Relaxed structures: FeRh2Al8

Films of FeRh2Al8 with (001) faces were cut to different thicknesses. Each has the bulk's composition, and bare surfaces. Indices refer to the conventional cell of the ordered crystal (Immm). The in-plane lattice was held at the bulk's, and all atoms relaxed.

FeRh2Al8 (Immm), spin-polarized, not the ground state, relaxed in PBEsol:
{"group": "Immm", "cell": {"a": 4.038, "b": 7.352, "c": 10.679}, "sites": [["Al", "4h", 0, 0.1821, 0.5], ["Al", "4j", 0, 0.5, 0.3655], ["Al", "8l", 0, 0.2798, 0.1574], ["Fe", "2a", 0, 0, 0], ["Rh", "4i", 0, 0, 0.2971]]}

The (001) surface of FeRh2Al8 (Immm), 5.3 Å film, spin-polarized, not the ground state, relaxed in r2SCAN:
11
Lattice="7.3881 0 0 0 4.0364 0 0 0 17.3341" pbc="T T F"
Rh 0 0 6.678
Al 1.58 2.018 6.907
Al 5.808 2.018 6.907
Al 3.694 0 7.246
Al 1.378 0 8.667
Al 6.01 0 8.667
Fe 3.694 2.018 8.667
Al 3.694 0 10.088
Al 1.58 2.018 10.427
Al 5.808 2.018 10.427
Rh 0 0 10.656

The (001) surface of FeRh2Al8 (Immm), 5.3 Å film, spin-polarized, not the ground state, relaxed in PBEsol:
11
Lattice="7.352 0 0 0 4.0377 0 0 0 17.3341" pbc="T T F"
Rh 0 0 6.689
Al 1.58 2.019 6.901
Al 5.772 2.019 6.901
Al 3.676 0 7.262
Al 1.382 0 8.667
Al 5.97 0 8.667
Fe 3.676 2.019 8.667
Al 3.676 0 10.072
Al 1.58 2.019 10.434
Al 5.772 2.019 10.434
Rh 0 0 10.645

The (001) surface of FeRh2Al8 (Immm), 10.7 Å film, spin-polarized, not the ground state, relaxed in r2SCAN:
22
Lattice="7.3881 0 0 0 4.0364 0 0 0 22.6738" pbc="T T F"
Rh 0 0 6.661
Al 1.555 2.018 6.86
Al 5.833 2.018 6.86
Al 3.694 0 7.202
Al 1.364 0 8.638
Al 6.024 0 8.638
Fe 3.694 2.018 8.656
Al 3.694 0 10.095
Al 1.64 2.018 10.344
Al 5.748 2.018 10.344
Rh 0 0 10.853
Rh 3.694 2.018 11.82
Al 2.054 0 12.329
Al 5.334 0 12.329
Al 0 2.018 12.579
Fe 0 0 14.017
Al 2.33 2.018 14.036
Al 5.058 2.018 14.036
Al 0 2.018 15.471
Al 2.139 0 15.814
Al 5.25 0 15.814
Rh 3.694 2.018 16.013

The (001) surface of FeRh2Al8 (Immm), 10.7 Å film, spin-polarized, not the ground state, relaxed in PBEsol:
22
Lattice="7.352 0 0 0 4.0377 0 0 0 22.6738" pbc="T T F"
Rh 0 0 6.676
Al 1.549 2.019 6.865
Al 5.803 2.019 6.865
Al 3.676 0 7.24
Al 1.357 0 8.654
Al 5.995 0 8.654
Fe 3.676 2.019 8.691
Al 3.676 0 10.087
Al 1.626 2.019 10.347
Al 5.726 2.019 10.347
Rh 0 0 10.863
Rh 3.676 2.019 11.81
Al 2.05 0 12.327
Al 5.302 0 12.327
Al 0 2.019 12.586
Fe 0 0 13.982
Al 2.319 2.019 14.02
Al 5.033 2.019 14.02
Al 0 2.019 15.434
Al 2.127 0 15.809
Al 5.225 0 15.809
Rh 3.676 2.019 15.998

The (001) surface of FeRh2Al8 (Immm), 16.0 Å film, spin-polarized, not the ground state, relaxed in r2SCAN:
33
Lattice="7.3881 0 0 0 4.0364 0 0 0 28.0135" pbc="T T F"
Rh 0 0 6.644
Al 1.55 2.018 6.84
Al 5.838 2.018 6.84
Al 3.694 0 7.195
Al 1.366 0 8.622
Al 6.022 0 8.622
Fe 3.694 2.018 8.646
Al 3.694 0 10.08
Al 1.644 2.018 10.328
Al 5.744 2.018 10.328
Rh 0 0 10.828
Rh 3.694 2.018 11.831
Al 2.057 0 12.306
Al 5.331 0 12.306
Al 0 2.018 12.546
Fe 0 0 14.007
Al 2.34 2.018 14.007
Al 5.048 2.018 14.007
Al 0 2.018 15.468
Al 2.057 0 15.707
Al 5.331 0 15.707
Rh 3.694 2.018 16.182
Rh 0 0 17.185
Al 1.644 2.018 17.686
Al 5.744 2.018 17.686
Al 3.694 0 17.934
Al 1.366 0 19.392
Al 6.022 0 19.392
Fe 3.694 2.018 19.368
Al 3.694 0 20.818
Al 1.55 2.018 21.173
Al 5.838 2.018 21.173
Rh 0 0 21.37

The (001) surface of FeRh2Al8 (Immm), 16.0 Å film, spin-polarized, not the ground state, relaxed in PBEsol:
33
Lattice="7.352 0 0 0 4.0377 0 0 0 28.0135" pbc="T T F"
Rh 0 0 6.677
Al 1.544 2.019 6.861
Al 5.808 2.019 6.861
Al 3.676 0 7.255
Al 1.358 0 8.655
Al 5.994 0 8.655
Fe 3.676 2.019 8.703
Al 3.676 0 10.091
Al 1.629 2.019 10.346
Al 5.723 2.019 10.346
Rh 0 0 10.855
Rh 3.676 2.019 11.84
Al 2.052 0 12.321
Al 5.3 0 12.321
Al 0 2.019 12.568
Fe 0 0 14.007
Al 2.333 2.019 14.007
Al 5.019 2.019 14.007
Al 0 2.019 15.446
Al 2.052 0 15.692
Al 5.3 0 15.692
Rh 3.676 2.019 16.173
Rh 0 0 17.159
Al 1.629 2.019 17.668
Al 5.723 2.019 17.668
Al 3.676 0 17.923
Fe 3.676 2.019 19.31
Al 1.358 0 19.359
Al 5.994 0 19.359
Al 3.676 0 20.758
Al 1.544 2.019 21.152
Al 5.808 2.019 21.152
Rh 0 0 21.337
